Relaxed structures: Be3HgZn2Te6

In Be3HgZn2Te6, a fraction x of the Zn atoms was replaced by Mg. Every composition used one cell of 24 atoms with 4 of these sites, and the atoms and the lattice relaxed.

Be3HgZn2Te6 (Cm), relaxed in HSE06:
{"group": "Cm", "cell": {"a": 7.248, "b": 4.194, "c": 20.953, "beta": 90.01}, "sites": [["Be", "2a", 0.1664, 0.5, 0.5032], ["Be", "2a", 0.1667, 0.5, 0.1567], ["Be", "2a", 0.3335, 0, 0.0036], ["Hg", "2a", 0.3336, 0, 0.3361], ["Te", "2a", 0.1669, 0.5, 0.6198], ["Te", "2a", 0.167, 0.5, 0.9673], ["Te", "2a", 0.1671, 0.5, 0.2724], ["Te", "2a", 0.3329, 0, 0.7934], ["Te", "2a", 0.3329, 0, 0.468], ["Te", "2a", 0.3332, 0, 0.1206], ["Zn", "2a", 0.1665, 0.5, 0.8411], ["Zn", "2a", 0.3333, 0, 0.6677]]}

Be3HgZn2Te6 (Cm), relaxed in PBEsol:
{"group": "Cm", "cell": {"a": 7.184, "b": 4.16, "c": 20.78, "beta": 90.01}, "sites": [["Be", "2a", 0.1665, 0.5, 0.9975], ["Be", "2a", 0.3333, 0, 0.844], ["Be", "2a", 0.3336, 0, 0.4963], ["Hg", "2a", 0.1664, 0.5, 0.6631], ["Te", "2a", 0.1669, 0.5, 0.8799], ["Te", "2a", 0.1672, 0.5, 0.5312], ["Te", "2a", 0.1673, 0.5, 0.2065], ["Te", "2a", 0.3328, 0, 0.7278], ["Te", "2a", 0.3329, 0, 0.0336], ["Te", "2a", 0.333, 0, 0.379], ["Zn", "2a", 0.1666, 0.5, 0.3317], ["Zn", "2a", 0.3336, 0, 0.1594]]}

Be3HgZn2Te6 (Cm), relaxed in r2SCAN:
{"group": "Cm", "cell": {"a": 7.251, "b": 4.196, "c": 20.978, "beta": 90.01}, "sites": [["Be", "2a", 0.1664, 0.5, 0.5043], ["Be", "2a", 0.1667, 0.5, 0.1564], ["Be", "2a", 0.3335, 0, 0.0025], ["Hg", "2a", 0.3337, 0, 0.337], ["Te", "2a", 0.1669, 0.5, 0.6214], ["Te", "2a", 0.167, 0.5, 0.9656], ["Te", "2a", 0.1672, 0.5, 0.2724], ["Te", "2a", 0.3328, 0, 0.7933], ["Te", "2a", 0.3329, 0, 0.4688], ["Te", "2a", 0.3332, 0, 0.1198], ["Zn", "2a", 0.1664, 0.5, 0.8401], ["Zn", "2a", 0.3333, 0, 0.6684]]}

Be6Hg2MgZn3Te12 (Cm), relaxed in PBEsol:
{"group": "Cm", "cell": {"a": 42.509, "b": 4.174, "c": 7.215, "beta": 99.77}, "sites": [["Be", "2a", 0.0019, 0, 0.3359], ["Be", "2a", 0.0023, 0.5, 0.8357], ["Be", "2a", 0.078, 0.5, 0.2449], ["Be", "2a", 0.0783, 0, 0.7452], ["Be", "2a", 0.2499, 0, 0.9142], ["Be", "2a", 0.2507, 0.5, 0.4187], ["Hg", "2a", 0.1674, 0, 0.5002], ["Hg", "2a", 0.1678, 0.5, 0.002], ["Mg", "2a", 0.3356, 0.5, 0.1674], ["Te", "2a", 0.0603, 0, 0.3942], ["Te", "2a", 0.0606, 0.5, 0.8933], ["Te", "2a", 0.1356, 0.5, 0.3022], ["Te", "2a", 0.136, 0, 0.8034], ["Te", "2a", 0.2329, 0, 0.5646], ["Te", "2a", 0.2333, 0.5, 0.0668], ["Te", "2a", 0.3076, 0, 0.9667], ["Te", "2a", 0.309, 0.5, 0.4832], ["Te", "2a", 0.3964, 0, 0.7298], ["Te", "2a", 0.4007, 0.5, 0.2338], ["Te", "2a", 0.4839, 0.5, 0.6529], ["Te", "2a", 0.4846, 0, 0.1502], ["Zn", "2a", 0.3335, 0, 0.6674], ["Zn", "2a", 0.4214, 0.5, 0.5933], ["Zn", "2a", 0.4223, 0, 0.0839]]}

Be6Hg2MgZn3Te12 (Cm), relaxed in r2SCAN:
{"group": "Cm", "cell": {"a": 42.877, "b": 4.211, "c": 7.285, "beta": 99.78}, "sites": [["Be", "2a", 0.2489, 0, 0.5807], ["Be", "2a", 0.2496, 0.5, 0.0853], ["Be", "2a", 0.4215, 0.5, 0.2547], ["Be", "2a", 0.4217, 0, 0.755], ["Be", "2a", 0.4978, 0, 0.1644], ["Be", "2a", 0.4981, 0.5, 0.6643], ["Hg", "2a", 0.3321, 0, 0.998], ["Hg", "2a", 0.3325, 0.5, 0.4994], ["Mg", "2a", 0.1647, 0, 0.8326], ["Te", "2a", 0.0159, 0.5, 0.8503], ["Te", "2a", 0.0165, 0, 0.3479], ["Te", "2a", 0.0999, 0, 0.7668], ["Te", "2a", 0.1035, 0.5, 0.27], ["Te", "2a", 0.1907, 0, 0.5167], ["Te", "2a", 0.1919, 0.5, 0.0325], ["Te", "2a", 0.2667, 0, 0.9331], ["Te", "2a", 0.267, 0.5, 0.435], ["Te", "2a", 0.3639, 0.5, 0.1966], ["Te", "2a", 0.3642, 0, 0.6977], ["Te", "2a", 0.4396, 0, 0.1068], ["Te", "2a", 0.4398, 0.5, 0.606], ["Zn", "2a", 0.0781, 0.5, 0.9156], ["Zn", "2a", 0.079, 0, 0.4081], ["Zn", "2a", 0.1663, 0.5, 0.3324]]}

Be3HgMgZnTe6 (Cm), relaxed in PBEsol:
{"group": "Cm", "cell": {"a": 42.801, "b": 4.19, "c": 7.243, "beta": 99.48}, "sites": [["Be", "2a", 0.25, 0, 0.9189], ["Be", "2a", 0.251, 0.5, 0.4189], ["Be", "2a", 0.4209, 0.5, 0.5857], ["Be", "2a", 0.421, 0, 0.0864], ["Be", "2a", 0.4957, 0, 0.8265], ["Be", "2a", 0.4969, 0.5, 0.3252], ["Hg", "2a", 0.3323, 0.5, 0.1656], ["Hg", "2a", 0.3326, 0, 0.6676], ["Mg", "2a", 0.0782, 0, 0.7543], ["Mg", "2a", 0.1645, 0, 0.4984], ["Te", "2a", 0.0129, 0, 0.6777], ["Te", "2a", 0.015, 0.5, 0.1754], ["Te", "2a", 0.0998, 0, 0.4231], ["Te", "2a", 0.1073, 0.5, 0.9494], ["Te", "2a", 0.1921, 0, 0.8668], ["Te", "2a", 0.1936, 0.5, 0.3607], ["Te", "2a", 0.2673, 0.5, 0.101], ["Te", "2a", 0.2676, 0, 0.6028], ["Te", "2a", 0.3636, 0.5, 0.5295], ["Te", "2a", 0.3638, 0, 0.0315], ["Te", "2a", 0.438, 0, 0.77], ["Te", "2a", 0.4388, 0.5, 0.2691], ["Zn", "2a", 0.0775, 0.5, 0.2349], ["Zn", "2a", 0.1695, 0.5, 0.0106]]}

Be3HgMgZnTe6 (Cm), relaxed in r2SCAN:
{"group": "Cm", "cell": {"a": 43.138, "b": 4.229, "c": 7.317, "beta": 99.58}, "sites": [["Be", "2a", 0.2495, 0, 0.9185], ["Be", "2a", 0.2504, 0.5, 0.4177], ["Be", "2a", 0.4207, 0.5, 0.586], ["Be", "2a", 0.4208, 0, 0.0864], ["Be", "2a", 0.4959, 0, 0.8275], ["Be", "2a", 0.497, 0.5, 0.3267], ["Hg", "2a", 0.3323, 0.5, 0.1653], ["Hg", "2a", 0.3325, 0, 0.6672], ["Mg", "2a", 0.0787, 0, 0.7522], ["Mg", "2a", 0.1651, 0, 0.4985], ["Te", "2a", 0.0137, 0, 0.6793], ["Te", "2a", 0.0155, 0.5, 0.1774], ["Te", "2a", 0.1005, 0, 0.4244], ["Te", "2a", 0.1067, 0.5, 0.9485], ["Te", "2a", 0.1916, 0, 0.8661], ["Te", "2a", 0.193, 0.5, 0.3581], ["Te", "2a", 0.2672, 0.5, 0.1008], ["Te", "2a", 0.2674, 0, 0.6025], ["Te", "2a", 0.3635, 0.5, 0.5294], ["Te", "2a", 0.3637, 0, 0.031], ["Te", "2a", 0.4383, 0, 0.7707], ["Te", "2a", 0.439, 0.5, 0.2699], ["Zn", "2a", 0.0779, 0.5, 0.2376], ["Zn", "2a", 0.1688, 0.5, 0.0084]]}

Be6Hg2Mg3ZnTe12 (Cm), relaxed in PBEsol:
{"group": "Cm", "cell": {"a": 43.16, "b": 4.205, "c": 7.271, "beta": 99.68}, "sites": [["Be", "2a", 0.2519, 0.5, 0.4173], ["Be", "2a", 0.2522, 0, 0.9196], ["Be", "2a", 0.4207, 0.5, 0.5874], ["Be", "2a", 0.4209, 0, 0.0872], ["Be", "2a", 0.4951, 0.5, 0.3293], ["Be", "2a", 0.4958, 0, 0.8275], ["Hg", "2a", 0.333, 0, 0.6663], ["Hg", "2a", 0.3336, 0.5, 0.1675], ["Mg", "2a", 0.0763, 0.5, 0.245], ["Mg", "2a", 0.1658, 0.5, 0.9965], ["Mg", "2a", 0.1675, 0, 0.5035], ["Te", "2a", 0.0117, 0.5, 0.1786], ["Te", "2a", 0.0142, 0, 0.6801], ["Te", "2a", 0.1006, 0.5, 0.9238], ["Te", "2a", 0.1029, 0, 0.4471], ["Te", "2a", 0.1948, 0.5, 0.3587], ["Te", "2a", 0.1952, 0, 0.8653], ["Te", "2a", 0.2685, 0, 0.6012], ["Te", "2a", 0.269, 0.5, 0.102], ["Te", "2a", 0.364, 0.5, 0.532], ["Te", "2a", 0.3641, 0, 0.0298], ["Te", "2a", 0.4378, 0.5, 0.2721], ["Te", "2a", 0.4383, 0, 0.77], ["Zn", "2a", 0.0761, 0, 0.7422]]}

Be6Hg2Mg3ZnTe12 (Cm), relaxed in r2SCAN:
{"group": "Cm", "cell": {"a": 43.455, "b": 4.245, "c": 7.345, "beta": 99.71}, "sites": [["Be", "2a", 0.2512, 0.5, 0.4167], ["Be", "2a", 0.2515, 0, 0.9185], ["Be", "2a", 0.4206, 0.5, 0.5872], ["Be", "2a", 0.4207, 0, 0.0873], ["Be", "2a", 0.4954, 0.5, 0.3294], ["Be", "2a", 0.4961, 0, 0.8285], ["Hg", "2a", 0.333, 0, 0.6662], ["Hg", "2a", 0.3334, 0.5, 0.1671], ["Mg", "2a", 0.077, 0.5, 0.2453], ["Mg", "2a", 0.166, 0.5, 0.9972], ["Mg", "2a", 0.1674, 0, 0.5028], ["Te", "2a", 0.0126, 0.5, 0.1797], ["Te", "2a", 0.0148, 0, 0.681], ["Te", "2a", 0.101, 0.5, 0.9251], ["Te", "2a", 0.1029, 0, 0.4462], ["Te", "2a", 0.194, 0.5, 0.3586], ["Te", "2a", 0.1944, 0, 0.8635], ["Te", "2a", 0.2683, 0, 0.601], ["Te", "2a", 0.2687, 0.5, 0.1016], ["Te", "2a", 0.3638, 0.5, 0.5313], ["Te", "2a", 0.3639, 0, 0.0299], ["Te", "2a", 0.4381, 0.5, 0.2724], ["Te", "2a", 0.4386, 0, 0.7706], ["Zn", "2a", 0.0767, 0, 0.743]]}

Be3HgMg2Te6 (Cm), relaxed in HSE06:
{"group": "Cm", "cell": {"a": 7.344, "b": 4.249, "c": 21.513, "beta": 90.01}, "sites": [["Be", "2a", 0.1664, 0.5, 0.9879], ["Be", "2a", 0.3333, 0, 0.8396], ["Be", "2a", 0.3336, 0, 0.5044], ["Hg", "2a", 0.1664, 0.5, 0.6668], ["Mg", "2a", 0.1667, 0.5, 0.3364], ["Mg", "2a", 0.3336, 0, 0.1531], ["Te", "2a", 0.1668, 0.5, 0.8742], ["Te", "2a", 0.167, 0.5, 0.5381], ["Te", "2a", 0.1673, 0.5, 0.208], ["Te", "2a", 0.3329, 0, 0.7269], ["Te", "2a", 0.333, 0, 0.0233], ["Te", "2a", 0.3331, 0, 0.3911]]}

Be3HgMg2Te6 (Cm), relaxed in PBEsol:
{"group": "Cm", "cell": {"a": 7.29, "b": 4.222, "c": 21.448, "beta": 90.01}, "sites": [["Be", "2a", 0.1662, 0.5, 0.4945], ["Be", "2a", 0.1669, 0.5, 0.1604], ["Be", "2a", 0.3338, 0, 0.0125], ["Hg", "2a", 0.3337, 0, 0.3334], ["Mg", "2a", 0.1664, 0.5, 0.8478], ["Mg", "2a", 0.3332, 0, 0.6635], ["Te", "2a", 0.167, 0.5, 0.6077], ["Te", "2a", 0.1673, 0.5, 0.9776], ["Te", "2a", 0.1673, 0.5, 0.2729], ["Te", "2a", 0.3325, 0, 0.7918], ["Te", "2a", 0.3326, 0, 0.4615], ["Te", "2a", 0.3333, 0, 0.1263]]}

Be3HgMg2Te6 (Cm), relaxed in r2SCAN:
{"group": "Cm", "cell": {"a": 7.367, "b": 4.263, "c": 21.568, "beta": 90.01}, "sites": [["Be", "2a", 0.1664, 0.5, 0.9884], ["Be", "2a", 0.3333, 0, 0.8395], ["Be", "2a", 0.3337, 0, 0.5039], ["Hg", "2a", 0.1662, 0.5, 0.6664], ["Mg", "2a", 0.1668, 0.5, 0.3362], ["Mg", "2a", 0.3336, 0, 0.1537], ["Te", "2a", 0.1667, 0.5, 0.8745], ["Te", "2a", 0.1672, 0.5, 0.5378], ["Te", "2a", 0.1673, 0.5, 0.2082], ["Te", "2a", 0.3328, 0, 0.7268], ["Te", "2a", 0.3329, 0, 0.0243], ["Te", "2a", 0.3332, 0, 0.3904]]}
